Relaxed structures: C18H12

In C18H12, every H atom was replaced by F or Cl. Each began in the structure of C18H12, and the atoms and the lattice relaxed within its symmetry.

C18H12 (C2/c), relaxed in r2SCAN+D3(BJ) (our DFT code):
{"group": "C2/c", "cell": {"a": 22.439, "b": 6.005, "c": 8.226, "beta": 96.64}, "sites": [["C", "8f", 0.0501, 0.3117, 0.5905], ["C", "8f", 0.0769, 0.1427, 0.5128], ["C", "8f", 0.0845, 0.4943, 0.653], ["C", "8f", 0.1386, 0.1505, 0.4947], ["C", "8f", 0.1449, 0.4944, 0.1369], ["C", "8f", 0.1662, 0.0237, 0.9142], ["C", "8f", 0.1737, 0.3352, 0.5575], ["C", "8f", 0.2258, 0.0189, 0.8983], ["C", "8f", 0.237, 0.3394, 0.5394], ["H", "8f", 0.0026, 0.3067, 0.6028], ["H", "8f", 0.0512, 0.0006, 0.4631], ["H", "8f", 0.0637, 0.3726, 0.2151], ["H", "8f", 0.1389, 0.1626, 0.8658], ["H", "8f", 0.1699, 0.3512, 0.1867], ["H", "8f", 0.2451, 0.1555, 0.837]]}

C18H12 (C2/c), relaxed in LDA (CP2K):
{"group": "C2/c", "cell": {"a": 22.131, "b": 5.917, "c": 7.982, "beta": 97.67}, "sites": [["C", "8f", 0.0484, 0.3113, 0.5908], ["C", "8f", 0.0752, 0.1402, 0.5108], ["C", "8f", 0.0835, 0.4959, 0.6556], ["C", "8f", 0.1374, 0.1482, 0.4929], ["C", "8f", 0.1444, 0.4921, 0.1388], ["C", "8f", 0.1651, 0.0282, 0.9113], ["C", "8f", 0.1731, 0.3357, 0.5572], ["C", "8f", 0.2255, 0.0229, 0.8966], ["C", "8f", 0.2369, 0.3406, 0.5397], ["H", "8f", 0.0001, 0.3059, 0.8968], ["H", "8f", 0.0487, 0.0059, 0.9595], ["H", "8f", 0.0628, 0.3689, 0.2218], ["H", "8f", 0.137, 0.1708, 0.8602], ["H", "8f", 0.1705, 0.3456, 0.1909], ["H", "8f", 0.2452, 0.1626, 0.8331]]}

C18F12 (C2/c), relaxed in rVV10 (our DFT code):
{"group": "C2/c", "cell": {"a": 24.351, "b": 5.432, "c": 10.872, "beta": 97.1}, "sites": [["C", "8f", 0.0579, 0.3715, 0.9044], ["C", "8f", 0.0854, 0.1908, 0.9773], ["C", "8f", 0.0887, 0.4418, 0.3562], ["C", "8f", 0.1438, 0.1857, 0.0001], ["C", "8f", 0.146, 0.4437, 0.3774], ["C", "8f", 0.1724, 0.0242, 0.0886], ["C", "8f", 0.1765, 0.363, 0.942], ["C", "8f", 0.2287, 0.0307, 0.1161], ["C", "8f", 0.2363, 0.336, 0.9565], ["F", "8f", 0.0022, 0.3757, 0.8833], ["F", "8f", 0.055, 0.0187, 0.0275], ["F", "8f", 0.0623, 0.2543, 0.2925], ["F", "8f", 0.1437, 0.1242, 0.6584], ["F", "8f", 0.1708, 0.2384, 0.3396], ["F", "8f", 0.2495, 0.0812, 0.7227]]}

C18F12 (C2/c), relaxed in HSE06+D3 (VASP) (doubtful: it relaxed to a cell whose proportions differ from the given one's by over 8%):
{"group": "C2/c", "cell": {"a": 24.301, "b": 5.71, "c": 10.781, "beta": 97.13}, "sites": [["C", "8f", 0.0589, 0.3567, 0.908], ["C", "8f", 0.0867, 0.1855, 0.9792], ["C", "8f", 0.089, 0.4624, 0.3619], ["C", "8f", 0.1449, 0.1843, 0.0016], ["C", "8f", 0.1458, 0.4615, 0.3822], ["C", "8f", 0.174, 0.0334, 0.0906], ["C", "8f", 0.1765, 0.3543, 0.9443], ["C", "8f", 0.2299, 0.0419, 0.117], ["C", "8f", 0.2362, 0.3307, 0.9571], ["F", "8f", 0.0039, 0.3583, 0.8871], ["F", "8f", 0.0572, 0.0205, 0.028], ["F", "8f", 0.0621, 0.2854, 0.3012], ["F", "8f", 0.1461, 0.105, 0.6611], ["F", "8f", 0.1698, 0.2658, 0.3471], ["F", "8f", 0.2485, 0.436, 0.2779]]}

C18F12 (C2/c), relaxed in LDA (CP2K):
{"group": "C2/c", "cell": {"a": 23.962, "b": 5.099, "c": 10.879, "beta": 95.15}, "sites": [["C", "8f", 0.0583, 0.3882, 0.9021], ["C", "8f", 0.0844, 0.1991, 0.9761], ["C", "8f", 0.0909, 0.4201, 0.3527], ["C", "8f", 0.1428, 0.1915, 0.9985], ["C", "8f", 0.1484, 0.424, 0.374], ["C", "8f", 0.1691, 0.0185, 0.0858], ["C", "8f", 0.1774, 0.3737, 0.9405], ["C", "8f", 0.2256, 0.0181, 0.113], ["C", "8f", 0.2374, 0.342, 0.9568], ["F", "8f", 0.003, 0.396, 0.881], ["F", "8f", 0.0529, 0.0218, 0.0267], ["F", "8f", 0.066, 0.2257, 0.2874], ["F", "8f", 0.1387, 0.1348, 0.6534], ["F", "8f", 0.1738, 0.2121, 0.3338], ["F", "8f", 0.2436, 0.1103, 0.7153]]}

C18Cl12 (C2/c), relaxed in rVV10 (our DFT code):
{"group": "C2/c", "cell": {"a": 26.559, "b": 7.785, "c": 10.431, "beta": 93.43}, "sites": [["C", "8f", 0.0799, 0.3231, 0.5556], ["C", "8f", 0.1017, 0.1898, 0.4878], ["C", "8f", 0.1072, 0.4758, 0.5842], ["C", "8f", 0.1539, 0.1964, 0.4619], ["C", "8f", 0.1579, 0.4841, 0.5578], ["C", "8f", 0.1797, 0.0878, 0.3744], ["C", "8f", 0.1837, 0.3338, 0.5195], ["C", "8f", 0.2315, 0.0993, 0.3665], ["C", "8f", 0.2378, 0.3123, 0.5365], ["Cl", "8f", 0.0189, 0.3072, 0.6025], ["Cl", "8f", 0.0638, 0.014, 0.4494], ["Cl", "8f", 0.0782, 0.3515, 0.1531], ["Cl", "8f", 0.1463, 0.0354, 0.7599], ["Cl", "8f", 0.1873, 0.317, 0.0579], ["Cl", "8f", 0.2419, 0.4699, 0.7726]]}

C18Cl12 (C2/c), relaxed in HSE06+D3 (VASP):
{"group": "C2/c", "cell": {"a": 27.262, "b": 8.151, "c": 10.705, "beta": 91.6}, "sites": [["C", "8f", 0.0844, 0.312, 0.5588], ["C", "8f", 0.1072, 0.1845, 0.4972], ["C", "8f", 0.1101, 0.4587, 0.5845], ["C", "8f", 0.1578, 0.1948, 0.4701], ["C", "8f", 0.1598, 0.4664, 0.5634], ["C", "8f", 0.1831, 0.0965, 0.3806], ["C", "8f", 0.1855, 0.3248, 0.5254], ["C", "8f", 0.2328, 0.1107, 0.3688], ["C", "8f", 0.2379, 0.3067, 0.5374], ["Cl", "8f", 0.0249, 0.2969, 0.5996], ["Cl", "8f", 0.0734, 0.0125, 0.4672], ["Cl", "8f", 0.08, 0.3765, 0.1415], ["Cl", "8f", 0.1511, 0.0125, 0.7696], ["Cl", "8f", 0.1878, 0.3468, 0.0674], ["Cl", "8f", 0.2414, 0.4482, 0.7675]]}

C18Cl12 (C2/c), relaxed in LDA (CP2K):
{"group": "C2/c", "cell": {"a": 26.17, "b": 7.654, "c": 10.156, "beta": 94.24}, "sites": [["C", "8f", 0.0793, 0.3265, 0.5574], ["C", "8f", 0.1009, 0.1908, 0.4894], ["C", "8f", 0.1073, 0.4801, 0.5862], ["C", "8f", 0.1532, 0.1967, 0.4634], ["C", "8f", 0.1584, 0.4869, 0.5604], ["C", "8f", 0.178, 0.0864, 0.3743], ["C", "8f", 0.1838, 0.3347, 0.5217], ["C", "8f", 0.2302, 0.097, 0.365], ["C", "8f", 0.238, 0.313, 0.5375], ["Cl", "8f", 0.0183, 0.3131, 0.6029], ["Cl", "8f", 0.0624, 0.0152, 0.4513], ["Cl", "8f", 0.0786, 0.3448, 0.1523], ["Cl", "8f", 0.1436, 0.0372, 0.7594], ["Cl", "8f", 0.188, 0.3146, 0.0622], ["Cl", "8f", 0.2449, 0.478, 0.7752]]}
